Trigonal CdHgZn3O5 from first principles

CdHgZn3O5 was derived from CdHgZn3Te5 (R3m; itself made from ZnTe by substitution) by replacing Te by O.

Method
We optimised the atoms and lattice with plane-wave r2SCAN in VASP, keeping the symmetry. For comparison we relaxed it with PBEsol (VASP) and the machine-learned potential MACE-MPA-0.

Computing times, on virtual CPUs of a shared Intel Xeon server
Method | k-points | One run
r2SCAN (VASP) | 9×9×9 | 3.5 min on 12 CPUs
PBEsol (VASP) | 9×9×9 | 3.4 min on 2 CPUs
r2SCAN-L (VASP) | 9×9×9 | 3.9 min on 4 CPUs
HSE06 (VASP) | 5×5×5 | 35 min on 16 CPUs
MACE-MPA-0 | n/a | under 1 s on 1 CPU
One run is the wall time to compute the 10-atom cell from scratch, at fixed geometry with those k-points, plus any analysis of its bands, orbitals and charges, which differs between methods. Semilocal runs correct the energies, forces and stresses of HSE06 (VASP) for a coarse k-mesh, and a single run's time leaves them out.

Structure
The crystal is trigonal, R3m (No. 160, hexagonal axes), with a = 3.325 Å, c = 42.950 Å. Its sites are Zn 3a (0, 0, 0.6992), 3a (0, 0, 0.0929), 3a (0, 0, 0.3055); Cd 3a (0, 0, 0.9038); O 3a (0, 0, 0.0474), 3a (0, 0, 0.4404), 3a (0, 0, 0.8537), 3a (0, 0, 0.2606), 3a (0, 0, 0.6538); Hg 3a (0, 0, 0.4925). Zn has 4 O at 1.93 to 2.02 Å; Cd has 4 O at 2.15 to 2.17 Å; Hg has 4 O at 2.24 to 2.26 Å.

Stability
At 0 K, MACE-MPA-0 finds a vibration that is very soft or unstable.

Properties
Method | Formation energy (eV/atom) | Volume per atom (Å³)
r2SCAN | −1.223 | 13.70
PBEsol | −1.095 | 13.60
MACE-MPA-0 | −1.185 | 14.33

It has no band gap in r2SCAN.